Relaxed structures: LaCo2B2

Hydrostatic pressure was applied to LaCo2B2. The atoms and the lattice relaxed at each pressure.

LaCo2B2 (I4/mmm), relaxed in SG4 (VASP):
{"group": "I4/mmm", "cell": {"a": 3.558, "c": 10.084}, "sites": [["B", "4e", 0, 0, 0.3348], ["Co", "4d", 0, 0.5, 0.25], ["La", "2a", 0, 0, 0]]}

LaCo2B2 (I4/mmm), relaxed in r2SCAN+SOC (our DFT code):
{"group": "I4/mmm", "cell": {"a": 3.58, "c": 10.284}, "sites": [["B", "4e", 0, 0, 0.3307], ["Co", "4d", 0, 0.5, 0.25], ["La", "2a", 0, 0, 0]]}

LaCo2B2 (I4/mmm), relaxed in HSE06 (our DFT code):
{"group": "I4/mmm", "cell": {"a": 3.596, "c": 10.084}, "sites": [["B", "4e", 0, 0, 0.3267], ["Co", "4d", 0, 0.5, 0.25], ["La", "2a", 0, 0, 0]]}

LaCo2B2 (I4/mmm), relaxed in optB88-vdW (CP2K):
{"group": "I4/mmm", "cell": {"a": 3.601, "c": 10.294}, "sites": [["B", "4e", 0, 0, 0.3318], ["Co", "4d", 0, 0.5, 0.25], ["La", "2a", 0, 0, 0]]}

LaCo2B2 (I4/mmm), at 3 GPa, relaxed in r2SCAN (our DFT code):
{"group": "I4/mmm", "cell": {"a": 3.562, "c": 10.183}, "sites": [["B", "4e", 0, 0, 0.332], ["Co", "4d", 0, 0.5, 0.25], ["La", "2a", 0, 0, 0]]}

LaCo2B2 (I4/mmm), at 3 GPa, relaxed in PBEsol (our DFT code):
{"group": "I4/mmm", "cell": {"a": 3.54, "c": 10.029}, "sites": [["B", "4e", 0, 0, 0.3352], ["Co", "4d", 0, 0.5, 0.25], ["La", "2a", 0, 0, 0]]}

LaCo2B2 (I4/mmm), at 3 GPa, relaxed in SG4 (VASP):
{"group": "I4/mmm", "cell": {"a": 3.54, "c": 9.979}, "sites": [["B", "4e", 0, 0, 0.3363], ["Co", "4d", 0, 0.5, 0.25], ["La", "2a", 0, 0, 0]]}

LaCo2B2 (I4/mmm), at 3 GPa, relaxed in LDA (Quantum ESPRESSO):
{"group": "I4/mmm", "cell": {"a": 3.513, "c": 9.968}, "sites": [["B", "4e", 0, 0, 0.3345], ["Co", "4d", 0, 0.5, 0.25], ["La", "2a", 0, 0, 0]]}

LaCo2B2 (I4/mmm), at 3 GPa, relaxed in r2SCAN+SOC (our DFT code):
{"group": "I4/mmm", "cell": {"a": 3.562, "c": 10.178}, "sites": [["B", "4e", 0, 0, 0.332], ["Co", "4d", 0, 0.5, 0.25], ["La", "2a", 0, 0, 0]]}

LaCo2B2 (I4/mmm), at 3 GPa, relaxed in HSE06 (our DFT code):
{"group": "I4/mmm", "cell": {"a": 3.577, "c": 9.984}, "sites": [["B", "4e", 0, 0, 0.3282], ["Co", "4d", 0, 0.5, 0.25], ["La", "2a", 0, 0, 0]]}

LaCo2B2 (I4/mmm), at 3 GPa, relaxed in optB88-vdW (CP2K):
{"group": "I4/mmm", "cell": {"a": 3.582, "c": 10.187}, "sites": [["B", "4e", 0, 0, 0.3332], ["Co", "4d", 0, 0.5, 0.25], ["La", "2a", 0, 0, 0]]}

LaCo2B2 (I4/mmm), at 6 GPa, relaxed in r2SCAN (our DFT code):
{"group": "I4/mmm", "cell": {"a": 3.546, "c": 10.085}, "sites": [["B", "4e", 0, 0, 0.3332], ["Co", "4d", 0, 0.5, 0.25], ["La", "2a", 0, 0, 0]]}

LaCo2B2 (I4/mmm), at 6 GPa, relaxed in PBEsol (our DFT code):
{"group": "I4/mmm", "cell": {"a": 3.524, "c": 9.931}, "sites": [["B", "4e", 0, 0, 0.3366], ["Co", "4d", 0, 0.5, 0.25], ["La", "2a", 0, 0, 0]]}

LaCo2B2 (I4/mmm), at 6 GPa, relaxed in SG4 (VASP):
{"group": "I4/mmm", "cell": {"a": 3.525, "c": 9.882}, "sites": [["B", "4e", 0, 0, 0.3377], ["Co", "4d", 0, 0.5, 0.25], ["La", "2a", 0, 0, 0]]}

LaCo2B2 (I4/mmm), at 6 GPa, relaxed in LDA (Quantum ESPRESSO):
{"group": "I4/mmm", "cell": {"a": 3.499, "c": 9.876}, "sites": [["B", "4e", 0, 0, 0.3358], ["Co", "4d", 0, 0.5, 0.25], ["La", "2a", 0, 0, 0]]}

LaCo2B2 (I4/mmm), at 6 GPa, relaxed in r2SCAN+SOC (our DFT code):
{"group": "I4/mmm", "cell": {"a": 3.546, "c": 10.081}, "sites": [["B", "4e", 0, 0, 0.3333], ["Co", "4d", 0, 0.5, 0.25], ["La", "2a", 0, 0, 0]]}

LaCo2B2 (I4/mmm), at 6 GPa, relaxed in HSE06 (our DFT code):
{"group": "I4/mmm", "cell": {"a": 3.561, "c": 9.891}, "sites": [["B", "4e", 0, 0, 0.3295], ["Co", "4d", 0, 0.5, 0.25], ["La", "2a", 0, 0, 0]]}

LaCo2B2 (I4/mmm), at 6 GPa, relaxed in optB88-vdW (CP2K):
{"group": "I4/mmm", "cell": {"a": 3.564, "c": 10.09}, "sites": [["B", "4e", 0, 0, 0.3345], ["Co", "4d", 0, 0.5, 0.25], ["La", "2a", 0, 0, 0]]}

LaCo2B2 (I4/mmm), at 12 GPa, relaxed in r2SCAN (our DFT code):
{"group": "I4/mmm", "cell": {"a": 3.516, "c": 9.91}, "sites": [["B", "4e", 0, 0, 0.3355], ["Co", "4d", 0, 0.5, 0.25], ["La", "2a", 0, 0, 0]]}

LaCo2B2 (I4/mmm), at 12 GPa, relaxed in PBEsol (our DFT code):
{"group": "I4/mmm", "cell": {"a": 3.496, "c": 9.754}, "sites": [["B", "4e", 0, 0, 0.3392], ["Co", "4d", 0, 0.5, 0.25], ["La", "2a", 0, 0, 0]]}

LaCo2B2 (I4/mmm), at 12 GPa, relaxed in SG4 (VASP):
{"group": "I4/mmm", "cell": {"a": 3.497, "c": 9.704}, "sites": [["B", "4e", 0, 0, 0.3403], ["Co", "4d", 0, 0.5, 0.25], ["La", "2a", 0, 0, 0]]}

LaCo2B2 (I4/mmm), at 12 GPa, relaxed in LDA (Quantum ESPRESSO):
{"group": "I4/mmm", "cell": {"a": 3.472, "c": 9.708}, "sites": [["B", "4e", 0, 0, 0.3382], ["Co", "4d", 0, 0.5, 0.25], ["La", "2a", 0, 0, 0]]}

LaCo2B2 (I4/mmm), at 12 GPa, relaxed in r2SCAN+SOC (our DFT code):
{"group": "I4/mmm", "cell": {"a": 3.516, "c": 9.906}, "sites": [["B", "4e", 0, 0, 0.3355], ["Co", "4d", 0, 0.5, 0.25], ["La", "2a", 0, 0, 0]]}

LaCo2B2 (I4/mmm), at 12 GPa, relaxed in HSE06 (our DFT code):
{"group": "I4/mmm", "cell": {"a": 3.53, "c": 9.723}, "sites": [["B", "4e", 0, 0, 0.332], ["Co", "4d", 0, 0.5, 0.25], ["La", "2a", 0, 0, 0]]}

LaCo2B2 (I4/mmm), at 12 GPa, relaxed in optB88-vdW (CP2K):
{"group": "I4/mmm", "cell": {"a": 3.533, "c": 9.918}, "sites": [["B", "4e", 0, 0, 0.3369], ["Co", "4d", 0, 0.5, 0.25], ["La", "2a", 0, 0, 0]]}
